Relaxed structures: TiAgAl2

In TiAgAl2, every Al atom was replaced by Ga or Ir. Each began in the structure of TiAgAl2, and the atoms and the lattice relaxed within its symmetry.

TiAgGa2 (P4/mmm), relaxed in LDA (VASP):
{"group": "P4/mmm", "cell": {"a": 4.016, "c": 3.739}, "sites": [["Ag", "1c", 0.5, 0.5, 0], ["Ga", "2e", 0, 0.5, 0.5], ["Ti", "1a", 0, 0, 0]]}

TiAgGa2 (P4/mmm), relaxed in PBE (CP2K):
{"group": "P4/mmm", "cell": {"a": 4.131, "c": 3.845}, "sites": [["Ag", "1c", 0.5, 0.5, 0], ["Ga", "2e", 0, 0.5, 0.5], ["Ti", "1a", 0, 0, 0]]}

TiAgIr2 (P4/mmm), relaxed in LDA (VASP):
{"group": "P4/mmm", "cell": {"a": 3.928, "c": 3.73}, "sites": [["Ag", "1c", 0.5, 0.5, 0], ["Ir", "2e", 0, 0.5, 0.5], ["Ti", "1a", 0, 0, 0]]}

TiAgIr2 (P4/mmm), relaxed in r2SCAN (our DFT code):
{"group": "P4/mmm", "cell": {"a": 3.981, "c": 3.756}, "sites": [["Ag", "1c", 0.5, 0.5, 0], ["Ir", "2e", 0, 0.5, 0.5], ["Ti", "1a", 0, 0, 0]]}

TiAgIr2 (P4/mmm), relaxed in PBE (CP2K):
{"group": "P4/mmm", "cell": {"a": 3.992, "c": 3.804}, "sites": [["Ag", "1c", 0.5, 0.5, 0], ["Ir", "2e", 0, 0.5, 0.5], ["Ti", "1a", 0, 0, 0]]}

TiAgIr2 (P4/mmm), held on the lattice of TiAgAl2, relaxed in PBEsol (our DFT code):
{"group": "P4/mmm", "cell": {"a": 4.071, "c": 3.792}, "sites": [["Ag", "1c", 0.5, 0.5, 0], ["Ir", "2e", 0, 0.5, 0.5], ["Ti", "1a", 0, 0, 0]]}

TiAgIr2 (P4/mmm), held on the lattice of TiAgAl2, relaxed in LDA (VASP):
{"group": "P4/mmm", "cell": {"a": 4.04, "c": 3.75}, "sites": [["Ag", "1c", 0.5, 0.5, 0], ["Ir", "2e", 0, 0.5, 0.5], ["Ti", "1a", 0, 0, 0]]}

TiAgIr2 (P4/mmm), held on the lattice of TiAgAl2, relaxed in PBE (CP2K):
{"group": "P4/mmm", "cell": {"a": 4.119, "c": 3.833}, "sites": [["Ag", "1c", 0.5, 0.5, 0], ["Ir", "2e", 0, 0.5, 0.5], ["Ti", "1a", 0, 0, 0]]}
